Tetragonal Ca2MgPt4Al3 from first principles

The starting structure is a calculated one from the Alexandria database (agm004519939). Relaxed with r2SCAN (GPAW) in place of r2SCAN (VASP), this cell has proportions that differ by 6%, so its geometry is uncertain.

We optimised the atoms and lattice with plane-wave r2SCAN in VASP, keeping the symmetry. We then ran the hybrid HSE06 (VASP) on the result. For comparison we relaxed it with PBEsol (VASP) and the machine-learned potential MACE-MPA-0.

Computing times, on virtual CPUs of a shared Intel Xeon server
Method | k-points | One run
r2SCAN (VASP) | 8×8×3 | not given
r2SCAN (GPAW) | 8×8×3 | 4.3 min on 8 CPUs
PBEsol (VASP) | 8×8×3 | not given
TASK (VASP) | 8×8×3 | not given
TPSS (VASP) | 8×8×3 | not given
HSE06 (VASP) | 8×8×4 | not given
MACE-MPA-0 | n/a | under 1 s on 1 CPU
One run is the wall time to compute the 10-atom cell from scratch, at fixed geometry with those k-points, plus any analysis of its bands, orbitals and charges, which differs between methods. HSE06 (VASP) takes its exact exchange from every second k-point along each axis.

HSE06 tends to make a metal's bands too wide and its moments too large, so a GGA is often nearer to measurement. The density of states is a broadened average over interpolated bands, and can be 20% or more from the value at the Fermi level itself.

Tetragonal, P-4m2 (No. 115), with a = 4.198 Å, c = 10.727 Å
Mg 1a (0, 0, 0)
Al 1b (1/2, 1/2, 0), 2g (1/2, 0, 0.3737)
Ca 2g (0, 1/2, 0.2544)
Pt 1c (1/2, 1/2, 1/2), 1d (0, 0, 1/2), 2g (1/2, 0, 0.1427)

At 0 K, MACE-MPA-0 finds no imaginary vibration in a supercell of 40 atoms.

Property | Method and value
Formation energy (eV/atom) | r2SCAN gives −1.051, PBEsol gives −0.934, MACE-MPA-0 gives −0.988
Volume per atom (Å³) | r2SCAN gives 18.90, PBEsol gives 18.61, MACE-MPA-0 gives 19.45
Bulk modulus (GPa) | MACE-MPA-0 gives 85
Density of states at E_F (states/eV per atom) | r2SCAN gives 0.43, HSE06 gives 0.31, PBEsol gives 0.42

It has no band gap in r2SCAN. It has none in HSE06 either.